MoCo2Ag (P4/mmm)

MoCo2Ag was built from TaCo2Ag (P4/mmm; itself made from TaCo3 by substitution) by replacing Ta by Mo.

PBEsol: plane-wave DFT (our DFT code), gave the structure
MACE-MPA-0: machine-learned potential, relaxed for itself
LDA: plane-wave DFT (VASP), relaxed for itself

Computing times, on virtual CPUs of a shared Intel Xeon (Granite Rapids) server
Method | k-points | One run
PBEsol (our DFT code) | 10×10×11 | 45 s on 1 CPU
LDA (VASP) | 10×10×11 | not given
MACE-MPA-0 | n/a | under 1 s on 1 CPU
One run is the wall time to compute the 4-atom cell from scratch, at fixed geometry with those k-points, plus any analysis of its bands, orbitals and charges, which differs between methods.

A machine-learned potential finds that this structure, once disturbed, distorts and gains at least 36 meV per atom. The density of states is a broadened average over interpolated bands, and can be 20% or more from the value at the Fermi level itself. The properties listed below are for a state with no moment on Co. The Fermi velocity is from interpolated bands, which at times puts it 10 to 20% too low.

The crystal is tetragonal, P4/mmm (No. 123), with a = 3.902 Å, c = 3.352 Å. Its sites are Co 2e (0, 1/2, 1/2); Ag 1c (1/2, 1/2, 0); Mo 1a (0, 0, 0).

At 0 K, PBEsol finds no imaginary vibration at the zone centre, though MACE-MPA-0 finds it unstable, with imaginary vibration at the zone centre (down to 33i cm⁻¹). In PBEsol it is unstable against its elements.

Formation energy (eV/atom): PBEsol gives 0.423, MACE-MPA-0 gives 0.459, LDA gives 0.364
Volume per atom (Å³): PBEsol gives 12.76, MACE-MPA-0 gives 13.50, LDA gives 12.43
Bulk modulus (GPa): PBEsol gives 237, MACE-MPA-0 gives 179
Density of states at E_F (states/eV per atom): PBEsol gives 1.29, LDA gives 1.27
Shear modulus (GPa): PBEsol gives 81, MACE-MPA-0 gives 71
Debye temperature from elasticity (K): PBEsol gives 398, MACE-MPA-0 gives 374
Highest phonon at Γ (cm⁻¹): PBEsol gives 265, MACE-MPA-0 gives 227
Mean Fermi velocity (10⁵ m/s): PBEsol gives 2.3, LDA gives 2.3

It has no band gap in PBEsol, and the states at the Fermi level are mainly Co d and Mo d. The force field EAM has no result, as it relaxes the parent to another structure.